Relaxed structures: TiSiO4

A uniaxial stress strained TiSiO4 along [100]. Positive strain is tensile. Indices refer to the conventional cell of the ordered crystal (Cmmm). The atoms and the rest of the lattice relaxed, so that the only stress is the imposed one.

TiSiO4 (Cmmm), -0.75% uniaxial strain along [100], relaxed in PBE (VASP):
{"group": "Cmmm", "cell": {"a": 6.248, "b": 6.356, "c": 2.814}, "sites": [["O", "4h", 0.2101, 0, 0.5], ["O", "4i", 0, 0.3172, 0], ["Si", "2c", 0, 0.5, 0.5], ["Ti", "2a", 0, 0, 0]]}

TiSiO4 (Cmmm), -1.5% uniaxial strain along [100], relaxed in PBE (VASP):
{"group": "Cmmm", "cell": {"a": 6.201, "b": 6.353, "c": 2.823}, "sites": [["O", "4h", 0.2103, 0, 0.5], ["O", "4i", 0, 0.3169, 0], ["Si", "2c", 0, 0.5, 0.5], ["Ti", "2a", 0, 0, 0]]}

TiSiO4 (Cmmm), -2.25% uniaxial strain along [100], relaxed in PBE (VASP):
{"group": "Cmmm", "cell": {"a": 6.154, "b": 6.349, "c": 2.833}, "sites": [["O", "4h", 0.2104, 0, 0.5], ["O", "4i", 0, 0.3165, 0], ["Si", "2c", 0, 0.5, 0.5], ["Ti", "2a", 0, 0, 0]]}

TiSiO4 (Cmmm), -2.25% uniaxial strain along [100], other dimensions held, relaxed in PBE (VASP):
{"group": "Cmmm", "cell": {"a": 6.154, "b": 6.36, "c": 2.805}, "sites": [["O", "4h", 0.2107, 0, 0.5], ["O", "4i", 0, 0.3166, 0], ["Si", "2c", 0, 0.5, 0.5], ["Ti", "2a", 0, 0, 0]]}
